Relaxed structures: Sn3Ge5

Biaxial strain was applied to Sn3Ge5 in the (001) plane. Positive strain is tensile. Indices refer to the conventional cell of the ordered crystal (Pm). On the cubic axes of the simpler crystal in which Ge and Sn aren't told apart, (001) is of the type {111}. The atoms and the rest of the lattice relaxed, so that the only stress is the imposed one.

Sn3Ge5 (Pm), relaxed in r2SCAN (VASP):
{"group": "Pm", "cell": {"a": 7.388, "b": 4.254, "c": 7.426, "beta": 109.5}, "sites": [["Ge", "1a", 0.3709, 0, 0.1115], ["Ge", "1a", 0.8807, 0, 0.6407], ["Ge", "1a", 0.998, 0, 0.999], ["Ge", "1b", 0.5048, 0.5, 0.0123], ["Ge", "1b", 0.8702, 0.5, 0.1129], ["Sn", "1a", 0.5087, 0, 0.4882], ["Sn", "1b", 0.3797, 0.5, 0.6407], ["Sn", "1b", 0.9869, 0.5, 0.4948]]}

Sn3Ge5 (Pm), relaxed in PBEsol (GPAW):
{"group": "Pm", "cell": {"a": 7.362, "b": 4.24, "c": 7.419, "beta": 109.49}, "sites": [["Ge", "1a", 0.3704, 0, 0.111], ["Ge", "1a", 0.8812, 0, 0.6411], ["Ge", "1a", 0.9979, 0, 0.9997], ["Ge", "1b", 0.5052, 0.5, 0.0128], ["Ge", "1b", 0.8707, 0.5, 0.1132], ["Sn", "1a", 0.5083, 0, 0.4871], ["Sn", "1b", 0.3799, 0.5, 0.6413], ["Sn", "1b", 0.9864, 0.5, 0.4938]]}

Sn3Ge5 (Pm), relaxed in RPBE (VASP):
{"group": "Pm", "cell": {"a": 7.581, "b": 4.365, "c": 7.629, "beta": 109.53}, "sites": [["Ge", "1a", 0.3712, 0, 0.112], ["Ge", "1a", 0.8807, 0, 0.6403], ["Ge", "1a", 0.9977, 0, 0.999], ["Ge", "1b", 0.505, 0.5, 0.0119], ["Ge", "1b", 0.8706, 0.5, 0.1135], ["Sn", "1a", 0.5085, 0, 0.4884], ["Sn", "1b", 0.3795, 0.5, 0.6405], ["Sn", "1b", 0.9868, 0.5, 0.4945]]}

Sn3Ge5 (Pm), -0.5% biaxial strain in the (001) plane, relaxed in r2SCAN (VASP):
{"group": "Pm", "cell": {"a": 7.351, "b": 4.233, "c": 7.437, "beta": 109.37}, "sites": [["Ge", "1a", 0.3707, 0, 0.1116], ["Ge", "1a", 0.8808, 0, 0.6411], ["Ge", "1a", 0.9977, 0, 0.9985], ["Ge", "1b", 0.5049, 0.5, 0.0124], ["Ge", "1b", 0.8706, 0.5, 0.1133], ["Sn", "1a", 0.5083, 0, 0.4872], ["Sn", "1b", 0.3802, 0.5, 0.6419], ["Sn", "1b", 0.9869, 0.5, 0.4941]]}

Sn3Ge5 (Pm), -0.5% biaxial strain in the (001) plane, relaxed in PBEsol (GPAW):
{"group": "Pm", "cell": {"a": 7.325, "b": 4.219, "c": 7.434, "beta": 109.35}, "sites": [["Ge", "1a", 0.3702, 0, 0.1113], ["Ge", "1a", 0.8813, 0, 0.6416], ["Ge", "1a", 0.9976, 0, 0.999], ["Ge", "1b", 0.5053, 0.5, 0.0128], ["Ge", "1b", 0.8711, 0.5, 0.1137], ["Sn", "1a", 0.5079, 0, 0.4861], ["Sn", "1b", 0.3804, 0.5, 0.6426], ["Sn", "1b", 0.9863, 0.5, 0.493]]}

Sn3Ge5 (Pm), -0.5% biaxial strain in the (001) plane, relaxed in RPBE (VASP):
{"group": "Pm", "cell": {"a": 7.543, "b": 4.343, "c": 7.642, "beta": 109.38}, "sites": [["Ge", "1a", 0.371, 0, 0.1122], ["Ge", "1a", 0.8808, 0, 0.6408], ["Ge", "1a", 0.9975, 0, 0.9986], ["Ge", "1b", 0.505, 0.5, 0.0118], ["Ge", "1b", 0.8709, 0.5, 0.1139], ["Sn", "1a", 0.5082, 0, 0.4874], ["Sn", "1b", 0.3799, 0.5, 0.6415], ["Sn", "1b", 0.9867, 0.5, 0.4939]]}

Sn3Ge5 (Pm), +0.5% biaxial strain in the (001) plane, relaxed in r2SCAN (VASP):
{"group": "Pm", "cell": {"a": 7.413, "b": 4.275, "c": 7.425, "beta": 109.63}, "sites": [["Ge", "1a", 0.1113, 0, 0.3711], ["Ge", "1a", 0.6403, 0, 0.8806], ["Ge", "1a", 0.9995, 0, 0.9983], ["Ge", "1b", 0.0123, 0.5, 0.5047], ["Ge", "1b", 0.1125, 0.5, 0.8698], ["Sn", "1a", 0.4891, 0, 0.5092], ["Sn", "1b", 0.4954, 0.5, 0.987], ["Sn", "1b", 0.6395, 0.5, 0.3792]]}

Sn3Ge5 (Pm), +0.5% biaxial strain in the (001) plane, relaxed in PBEsol (GPAW):
{"group": "Pm", "cell": {"a": 7.399, "b": 4.261, "c": 7.404, "beta": 109.64}, "sites": [["Ge", "1a", 0.3705, 0, 0.1107], ["Ge", "1a", 0.8811, 0, 0.6406], ["Ge", "1a", 0.9982, 0, 0.0003], ["Ge", "1b", 0.5051, 0.5, 0.013], ["Ge", "1b", 0.8704, 0.5, 0.1127], ["Sn", "1a", 0.5088, 0, 0.4882], ["Sn", "1b", 0.3794, 0.5, 0.64], ["Sn", "1b", 0.9866, 0.5, 0.4946]]}

Sn3Ge5 (Pm), +0.5% biaxial strain in the (001) plane, relaxed in RPBE (VASP):
{"group": "Pm", "cell": {"a": 7.617, "b": 4.387, "c": 7.618, "beta": 109.67}, "sites": [["Ge", "1a", 0.1117, 0, 0.3713], ["Ge", "1a", 0.6397, 0, 0.8806], ["Ge", "1a", 0.9994, 0, 0.9979], ["Ge", "1b", 0.0121, 0.5, 0.505], ["Ge", "1b", 0.1131, 0.5, 0.8704], ["Sn", "1a", 0.4894, 0, 0.5088], ["Sn", "1b", 0.4952, 0.5, 0.987], ["Sn", "1b", 0.6394, 0.5, 0.3792]]}

Sn3Ge5 (Pm), +1% biaxial strain in the (001) plane, relaxed in r2SCAN (VASP):
{"group": "Pm", "cell": {"a": 7.401, "b": 4.296, "c": 7.462, "beta": 109.76}, "sites": [["Ge", "1a", 0.0001, 0, 0.9987], ["Ge", "1a", 0.1111, 0, 0.3713], ["Ge", "1a", 0.6398, 0, 0.8805], ["Ge", "1b", 0.0124, 0.5, 0.5046], ["Ge", "1b", 0.1121, 0.5, 0.8694], ["Sn", "1a", 0.4901, 0, 0.5096], ["Sn", "1b", 0.496, 0.5, 0.9871], ["Sn", "1b", 0.6384, 0.5, 0.3788]]}

Sn3Ge5 (Pm), +1% biaxial strain in the (001) plane, relaxed in PBEsol (GPAW):
{"group": "Pm", "cell": {"a": 7.388, "b": 4.282, "c": 7.436, "beta": 109.77}, "sites": [["Ge", "1a", 0.0008, 0, 0.9985], ["Ge", "1a", 0.1104, 0, 0.3706], ["Ge", "1a", 0.6401, 0, 0.8809], ["Ge", "1b", 0.0131, 0.5, 0.5051], ["Ge", "1b", 0.1122, 0.5, 0.87], ["Sn", "1a", 0.4892, 0, 0.5092], ["Sn", "1b", 0.4953, 0.5, 0.9868], ["Sn", "1b", 0.6388, 0.5, 0.379]]}

Sn3Ge5 (Pm), +1% biaxial strain in the (001) plane, relaxed in RPBE (VASP):
{"group": "Pm", "cell": {"a": 7.604, "b": 4.408, "c": 7.656, "beta": 109.81}, "sites": [["Ge", "1a", 0.1115, 0, 0.3713], ["Ge", "1a", 0.6392, 0, 0.8804], ["Ge", "1a", 0.9998, 0, 0.998], ["Ge", "1b", 0.0124, 0.5, 0.505], ["Ge", "1b", 0.1126, 0.5, 0.8701], ["Sn", "1a", 0.4903, 0, 0.5091], ["Sn", "1b", 0.4958, 0.5, 0.9872], ["Sn", "1b", 0.6385, 0.5, 0.3789]]}

Sn3Ge5 (Pm), +1% biaxial strain in the (001) plane, other dimensions held, relaxed in r2SCAN (VASP):
{"group": "Pm", "cell": {"a": 7.434, "b": 4.296, "c": 7.462, "beta": 109.68}, "sites": [["Ge", "1a", 0.1115, 0, 0.3714], ["Ge", "1a", 0.64, 0, 0.8804], ["Ge", "1a", 0.9995, 0, 0.9984], ["Ge", "1b", 0.0121, 0.5, 0.5047], ["Ge", "1b", 0.1125, 0.5, 0.8697], ["Sn", "1a", 0.4897, 0, 0.5092], ["Sn", "1b", 0.4957, 0.5, 0.987], ["Sn", "1b", 0.639, 0.5, 0.379]]}

Sn3Ge5 (Pm), +1% biaxial strain in the (001) plane, other dimensions held, relaxed in PBEsol (GPAW):
{"group": "Pm", "cell": {"a": 7.427, "b": 4.282, "c": 7.436, "beta": 109.67}, "sites": [["Ge", "1a", 0.0002, 0, 0.9982], ["Ge", "1a", 0.1109, 0, 0.3707], ["Ge", "1a", 0.6403, 0, 0.8809], ["Ge", "1b", 0.0128, 0.5, 0.505], ["Ge", "1b", 0.1126, 0.5, 0.8702], ["Sn", "1a", 0.4887, 0, 0.5089], ["Sn", "1b", 0.4949, 0.5, 0.9867], ["Sn", "1b", 0.6396, 0.5, 0.3793]]}

Sn3Ge5 (Pm), +1% biaxial strain in the (001) plane, other dimensions held, relaxed in RPBE (VASP):
{"group": "Pm", "cell": {"a": 7.638, "b": 4.408, "c": 7.656, "beta": 109.71}, "sites": [["Ge", "1a", 0.1119, 0, 0.3714], ["Ge", "1a", 0.6394, 0, 0.8804], ["Ge", "1a", 0.9993, 0, 0.9979], ["Ge", "1b", 0.012, 0.5, 0.505], ["Ge", "1b", 0.113, 0.5, 0.8703], ["Sn", "1a", 0.4899, 0, 0.5089], ["Sn", "1b", 0.4955, 0.5, 0.9871], ["Sn", "1b", 0.6391, 0.5, 0.3791]]}
